Trigonal Nb12Ga6B5C from first principles

This crystal was built from Nb2GaC (P63/mmc) by replacing 83.3% of the C by B in an ordered pattern.

r2SCAN: meta-GGA DFT (VASP), gave the structure
PBEsol: plane-wave DFT (GPAW), relaxed for itself
SevenNet-l3i5: machine-learned potential, relaxed for itself

Computing times, on virtual CPUs of a shared Intel Xeon server
Method | k-points | One run
r2SCAN (VASP) | 7×7×2 | not given
r2SCAN (GPAW) | 7×7×2 | 4.1 min on 8 CPUs
PBEsol (GPAW) | 7×7×2 | 2.2 min on 8 CPUs
revTPSS (VASP) | 7×7×2 | not given
SevenNet-l3i5 | n/a | 1.2 s on 1 CPU
One run is the wall time to compute the 24-atom cell from scratch, at fixed geometry with those k-points, plus any analysis of its bands, orbitals and charges, which differs between methods.

The formation energy's elemental references include diamond-cubic C. The density of states is a broadened average over interpolated bands, and can be 20% or more from the value at the Fermi level itself.

data_Nb12Ga6B5C
_symmetry_space_group_name_H-M 'P-31m'
_symmetry_Int_Tables_number 162
_cell_length_a 5.522
_cell_length_b 5.522
_cell_length_c 13.63
_cell_angle_alpha 90
_cell_angle_beta 90
_cell_angle_gamma 120
loop_
_atom_site_label
_atom_site_fract_x
_atom_site_fract_y
_atom_site_fract_z
B1 0.3333 0.6667 0
B2 0 0 0
B3 0.3333 0.6667 0.5
C1 0 0 0.5
Ga1 0 0.337 0.2506
Nb1 0 0.3273 0.5911
Nb2 0 0.6668 0.0927

At 0 K, SevenNet-l3i5 finds no imaginary vibration at the zone centre. Its r2SCAN energy of mixing from Nb2GaC and Nb2GaB in the P63/mmc structure is −9 meV/atom.

Formation energy (eV/atom): r2SCAN gives −0.563, PBEsol gives −0.544, SevenNet-l3i5 gives −0.517
Volume per atom (Å³): r2SCAN gives 15.00, PBEsol gives 14.69, SevenNet-l3i5 gives 15.28
Bulk modulus (GPa): SevenNet-l3i5 gives 173
Density of states within 0.4 eV of E_F (states/eV per atom): r2SCAN gives 0.31, PBEsol gives 0.32

It has no band gap in r2SCAN, and the states at the Fermi level are mainly Nb d.